Crystal record: HfZrPbSe6 (P3m1)

This crystal was modelled from HfZrSnSe6 (P3m1; itself made from ZrSe2 by substitution) by replacing Sn by Pb.

How was it computed?
r2SCAN+rVV10: meta-GGA DFT (our DFT code), gave the structure
HSE06: hybrid DFT (our DFT code), at the r2SCAN+rVV10 geometry
rVV10: plane-wave DFT (our DFT code), relaxed for itself
HISS: hybrid DFT (our DFT code), at the r2SCAN+rVV10 geometry

Computing times, on virtual CPUs of a shared AMD EPYC server
Method | k-points | One run
r2SCAN+rVV10 (our DFT code) | 10×10×2 | 80 s on 1 CPU
rVV10 (our DFT code) | 10×10×2 | 54 s on 1 CPU
r2SCAN (VASP) | 10×10×2 | not given
mTASK (VASP) | 10×10×2 | not given
HISS (our DFT code) | 6×6×1 | 97 s on 2 CPUs
HSE06 (our DFT code) | 10×10×2 | 84 s on 8 CPUs
One run is the wall time to compute the 9-atom cell from scratch, at fixed geometry with those k-points, plus any analysis of its bands, orbitals and charges, which differs between methods.

Spin-orbit coupling is left out of the properties listed below, though the crystal holds Pb. HISS is a doubly range-separated hybrid on PBE, with exact exchange only at middle range. The density of states is a broadened average over interpolated bands, and can be 20% or more from the value at the Fermi level itself.

Where are the atoms?
The crystal is trigonal (P3m1). Its primitive cell in extended XYZ format, in Å:
9
Lattice="3.8256 0 0 -1.9128 3.313 0 0 0 18.6829" pbc="T T T"
Se 1.913 1.104 4.528
Se 0 2.209 1.517
Se 1.913 1.104 10.969
Se 0 2.209 7.918
Se 1.913 1.104 17.094
Se 0 2.209 14.023
Zr 0 0 18.646
Pb 0 0 6.223
Hf 0 0 12.497

What does the calculation predict?
Band gap (eV): r2SCAN+rVV10 gives 0.18, HSE06 gives 0.48, rVV10 gives 0.00, HISS gives 0.59
Formation energy (eV/atom): r2SCAN+rVV10 gives −1.068, rVV10 gives −0.852
Volume per atom (Å³): r2SCAN+rVV10 gives 26.31, rVV10 gives 26.98
Bulk modulus (GPa): rVV10 gives 33
Density of states at E_F (states/eV per atom): rVV10 gives 0.22
Shear modulus (GPa): rVV10 gives 14
Highest phonon at Γ (cm⁻¹): r2SCAN+rVV10 gives 254, rVV10 gives 232

What is known of its stability?
At 0 K, r2SCAN+rVV10 finds no imaginary vibration at the zone centre.